Tetragonal Zn2Ag2Al from first principles

This crystal was modelled from Pd2Ag2Al (I4/mmm) by replacing Pd by Zn.

Method
Structure relaxed by r2SCAN in a DFT program. Relaxed separately: the hybrid HSE06.

Computing times, on virtual CPUs of a shared AMD EPYC server
Method | k-points | One run
r2SCAN | 14×14×14 | 75 s on 1 CPU
r2SCAN+SOC | 14×14×14 | 74 s on 2 CPUs
HSE06 | 11×11×11 | 61 s on 12 CPUs
One run is the wall time to compute the 5-atom cell from scratch, at fixed geometry with those k-points, plus any analysis of its bands, orbitals and charges, which differs between methods.

The plasma energy is the unscreened one, from the bands' slopes on the Fermi surface, which was sampled on a fine grid of its own, and not on the k-mesh. It is not the plasmon's energy, which is shifted by transitions between bands. Among metals that have been measured, Drude fits to optical data mostly come within 10% of such values for simple and noble metals. They are up to about 40% lower for transition metals and their compounds, and lower still for strongly correlated ones. The mean over directions is a root mean square. The resistivity is only the part that phonons cause in a perfect, ordered crystal, by the Boltzmann equation with harmonic phonons and no thermal expansion. In tests, half of 74 compounds measured 1.1 to 2 times r2SCAN's value, or 1.2 to 2.1 times PBEsol's, in part from their defects. A quarter measured more, carbides often several times as much, and a few about a third less than was computed. The mean over directions is the inverse of the mean conductivity, and is near a polycrystal's value. HSE06 tends to make a metal's bands too wide and its moments too large, so a GGA is often nearer to measurement.

Structure
The crystal is tetragonal (I4/mmm). Its primitive cell in extended XYZ format, in Å:
5
Lattice="0 -2.8165 0 -2.8165 0 0 1.4083 -1.4083 -9.9807" pbc="T T T"
Al 0 0 0
Zn -1.408 -1.408 -1.921
Zn 0 -2.817 -8.06
Ag -1.408 -1.408 -6.091
Ag 0 -2.817 -3.89

Stability
At 0 K, r2SCAN finds no imaginary vibration in a supercell of 625 atoms.

Properties
Property | Method and value
Formation energy (eV/atom) | r2SCAN gives 0.004, HSE06 gives −0.009
Volume per atom (Å³) | r2SCAN gives 15.83, HSE06 gives 16.41
Resistivity from phonons at 300 K (mean over directions), in μΩ cm | r2SCAN gives 5.52
Drude plasma energy (mean over directions), in eV | r2SCAN gives 8.65

It has no band gap in r2SCAN. It has none in HSE06 either.